Computed properties of Be2HgZnTe2Se2 (Cm)

This crystal was modelled from Be2HgZnTe4 (P3m1; itself made from ZnTe by substitution) by replacing 50% of the Te by Se in an ordered pattern.

How was it computed?
The geometry is from r2SCAN (VASP, 450 eV cutoff) under symmetry constraints. Single-point runs followed with the hybrid HSE06 (VASP). Values from PBEsol (VASP) follow a separate relaxation.

Computing times, on virtual CPUs of a shared AMD EPYC server
Method | k-points | One run
r2SCAN (VASP) | 6×6×6 | not given
r2SCAN (GPAW) | 6×6×6 | 66 min on 8 CPUs
PBEsol (VASP) | 6×6×6 | not given
HSE06 (VASP) | 3×3×3 | not given
One run is the wall time to compute the 16-atom cell from scratch, at fixed geometry with those k-points, plus any analysis of its bands, orbitals and charges, which differs between methods.

Spin-orbit coupling is left out of the properties listed below, though the crystal holds Hg and Te.

Where are the atoms?
The crystal is monoclinic (Cm). Its primitive cell in fractional coordinates:
a, b, c = 4.057, 6.994, 14.238 Å; α, β, γ = 104.2°, 98.19°, 90°
Be 0.3689 0.0525 0.7378
Be 0.8642 0.5104 0.7283
Be 0.75 0.1016 0.5
Be 0.2559 0.5701 0.5119
Zn 0.1395 0.8202 0.2791
Zn 0.6262 0.2831 0.2524
Se 0.8936 0.2273 0.7873
Se 0.781 0.4413 0.5621
Se 0.668 0.0111 0.336
Se 0.5375 0.2031 0.075
Te 0.3917 0.722 0.7834
Te 0.2797 0.951 0.5595
Te 0.1671 0.4933 0.3341
Te 0.0442 0.7136 0.0884
Hg 0.9915 0.325 0.983
Hg 0.4909 0.8243 0.9818

What does the calculation predict?
Property | r2SCAN | HSE06 | PBEsol
Band gap (eV) | 0.65 | 1.13 | 0.28
Formation energy (eV/atom) | −0.473 | n/a | −0.359
Volume per atom (Å³) | 24.21 | n/a | 23.67
Harmonic-mean electron mass (m_e) | 0.157 | n/a | n/a

In r2SCAN the gap is direct in this ordered cell.

What is known of its stability?
At 0 K, the machine-learned potential MACE-MPA-0+D3(BJ) finds a vibration that is very soft or unstable. Its r2SCAN energy of mixing from Be2HgZnTe4 and Be2HgZnSe4 in the P3m1 structure is +23 meV/atom.